Hexagonal Sc2AuAl3 from first principles

The starting structure is a calculated one from the Alexandria database (agm002196004).

Method
The geometry is from r2SCAN (our DFT code, 500 eV cutoff) under symmetry constraints. Single-point runs followed with the hybrid HSE06 (our DFT code). Values from PBEsol (our DFT code) and the machine-learned potential PET-OMAD-S follow a separate relaxation.

Computing times, on virtual CPUs of a shared AMD EPYC server
Method | k-points | One run
r2SCAN (our DFT code) | 7×7×4 | 49 s on 1 CPU
r2SCAN (VASP) | 7×7×4 | not given
PBEsol (our DFT code) | 7×7×4 | 33 s on 1 CPU
r2SCAN+SOC (our DFT code) | 7×7×4 | 1.7 min on 1 CPU
HSE06 (our DFT code) | 7×7×4 | 82 s on 6 CPUs
PET-OMAD-S | n/a | under 1 s on 1 CPU
One run is the wall time to compute the 12-atom cell from scratch, at fixed geometry with those k-points, plus any analysis of its bands, orbitals and charges, which differs between methods.

HSE06 tends to make a metal's bands too wide and its moments too large, so a GGA is often nearer to measurement. The density of states is a broadened average over interpolated bands, and can be 20% or more from the value at the Fermi level itself.

Structure
Hexagonal, P63/mmc (No. 194), with a = 5.373 Å, c = 8.550 Å
Al 6h (0.3421, 0.1711, 1/4)
Sc 4f (1/3, 2/3, 0.069)
Au 2a (0, 0, 0)

Properties
Property | Method and value
Formation energy (eV/atom) | r2SCAN gives −0.670, PBEsol gives −0.636, PET-OMAD-S gives −0.651
Volume per atom (Å³) | r2SCAN gives 17.81, PBEsol gives 17.57, PET-OMAD-S gives 17.52
Bulk modulus (GPa) | PBEsol gives 107, PET-OMAD-S gives 95
Density of states within 0.4 eV of E_F (states/eV per atom) | r2SCAN gives 0.72, HSE06 gives 0.60, PBEsol gives 0.77
Shear modulus (GPa) | PBEsol gives 70, PET-OMAD-S gives 58
Debye temperature from elasticity (K) | PBEsol gives 440, PET-OMAD-S gives 401
Highest phonon at Γ (cm⁻¹) | PBEsol gives 449, PET-OMAD-S gives 442

It has no band gap in r2SCAN, and the states at the Fermi level are mainly Sc d. It has none in HSE06 either.

Stability
At 0 K, PBEsol finds no imaginary vibration at the zone centre.